Relaxed structures: CdCO3

Biaxial strain was applied to CdCO3 in the (10-10) plane. Positive strain is tensile. The atoms and the rest of the lattice relaxed, so that the only stress is the imposed one.

CdCO3 (R-3c), relaxed in PBEsol+D3(BJ)-ATM (our DFT code):
{"group": "R-3c", "cell": {"a": 4.939, "c": 16.014}, "sites": [["C", "6a", 0, 0, 0.25], ["Cd", "6b", 0, 0, 0], ["O", "18e", 0, 0.261, 0.75]]}

CdCO3 (R-3c), relaxed in PBE+D3 (SIESTA):
{"group": "R-3c", "cell": {"a": 5.006, "c": 16.296}, "sites": [["C", "6a", 0, 0, 0.25], ["Cd", "6b", 0, 0, 0], ["O", "18e", 0, 0.2606, 0.25]]}

CdCO3 (R-3c), -1.2% biaxial strain in the (10-10) plane, relaxed in PBE (VASP):
{"group": "C2/c", "cell": {"a": 8.783, "b": 4.953, "c": 6.19, "beta": 117.77}, "sites": [["C", "4e", 0, 0.2486, 0.75], ["Cd", "4d", 0.25, 0.25, 0.5], ["O", "4e", 0, 0.0136, 0.25], ["O", "8f", 0.1285, 0.3788, 0.7505]]}

CdCO3 (R-3c), -1.2% biaxial strain in the (10-10) plane, relaxed in PBE+D3 (SIESTA):
{"group": "C2/c", "cell": {"a": 8.776, "b": 4.945, "c": 6.09, "beta": 118.18}, "sites": [["C", "4e", 0, 0.2481, 0.75], ["Cd", "4d", 0.25, 0.25, 0.5], ["O", "4e", 0, 0.0155, 0.25], ["O", "8f", 0.129, 0.379, 0.7503]]}

CdCO3 (R-3c), -2.4% biaxial strain in the (10-10) plane, relaxed in PBE (VASP):
{"group": "C2/c", "cell": {"a": 8.888, "b": 4.893, "c": 6.124, "beta": 117.95}, "sites": [["C", "4e", 0, 0.2467, 0.75], ["Cd", "4d", 0.25, 0.25, 0.5], ["O", "4e", 0, 0.0186, 0.25], ["O", "8f", 0.1273, 0.3775, 0.751]]}

CdCO3 (R-3c), -2.4% biaxial strain in the (10-10) plane, relaxed in PBE+D3 (SIESTA):
{"group": "C2/c", "cell": {"a": 8.886, "b": 4.885, "c": 6.026, "beta": 118.37}, "sites": [["C", "4e", 0, 0.246, 0.75], ["Cd", "4d", 0.25, 0.25, 0.5], ["O", "4e", 0, 0.0207, 0.25], ["O", "8f", 0.1277, 0.3775, 0.7506]]}

CdCO3 (R-3c), -3.6% biaxial strain in the (10-10) plane, relaxed in PBE (VASP):
{"group": "C2/c", "cell": {"a": 8.994, "b": 4.833, "c": 6.057, "beta": 118.12}, "sites": [["C", "4e", 0, 0.2444, 0.75], ["Cd", "4d", 0.25, 0.25, 0.5], ["O", "4e", 0, 0.024, 0.25], ["O", "8f", 0.1261, 0.3758, 0.7516]]}

CdCO3 (R-3c), -3.6% biaxial strain in the (10-10) plane, relaxed in PBEsol+D3(BJ)-ATM (our DFT code):
{"group": "C2/c", "cell": {"a": 8.881, "b": 4.761, "c": 5.849, "beta": 118.42}, "sites": [["C", "4e", 0, 0.2433, 0.75], ["Cd", "4d", 0.25, 0.25, 0.5], ["O", "4e", 0, 0.027, 0.25], ["O", "8f", 0.1266, 0.3758, 0.7513]]}

CdCO3 (R-3c), -3.6% biaxial strain in the (10-10) plane, relaxed in r2SCAN (our DFT code):
{"group": "C2/c", "cell": {"a": 8.887, "b": 4.766, "c": 5.929, "beta": 118.04}, "sites": [["C", "4e", 0, 0.2428, 0.75], ["Cd", "4d", 0.25, 0.25, 0.5], ["O", "4e", 0, 0.0265, 0.25], ["O", "8f", 0.1262, 0.3749, 0.7513]]}

CdCO3 (R-3c), -3.6% biaxial strain in the (10-10) plane, relaxed in PBE+D3 (SIESTA):
{"group": "C2/c", "cell": {"a": 8.999, "b": 4.825, "c": 5.96, "beta": 118.54}, "sites": [["C", "4e", 0, 0.2436, 0.75], ["Cd", "4d", 0.25, 0.25, 0.5], ["O", "4e", 0, 0.0262, 0.25], ["O", "8f", 0.1264, 0.3757, 0.7511]]}

CdCO3 (R-3c), -3.6% biaxial strain in the (10-10) plane, other dimensions held, relaxed in PBE (VASP):
{"group": "C2/c", "cell": {"a": 8.683, "b": 4.833, "c": 6.078, "beta": 118.44}, "sites": [["C", "4e", 0, 0.2475, 0.75], ["Cd", "4d", 0.25, 0.25, 0.5], ["O", "4e", 0, 0.0201, 0.25], ["O", "8f", 0.1291, 0.3794, 0.7494]]}

CdCO3 (R-3c), -3.6% biaxial strain in the (10-10) plane, other dimensions held, relaxed in PBE+D3 (SIESTA):
{"group": "C2/c", "cell": {"a": 8.67, "b": 4.825, "c": 5.982, "beta": 118.89}, "sites": [["C", "4e", 0, 0.2473, 0.75], ["Cd", "4d", 0.25, 0.25, 0.5], ["O", "4e", 0, 0.0215, 0.25], ["O", "8f", 0.1296, 0.3799, 0.7489]]}
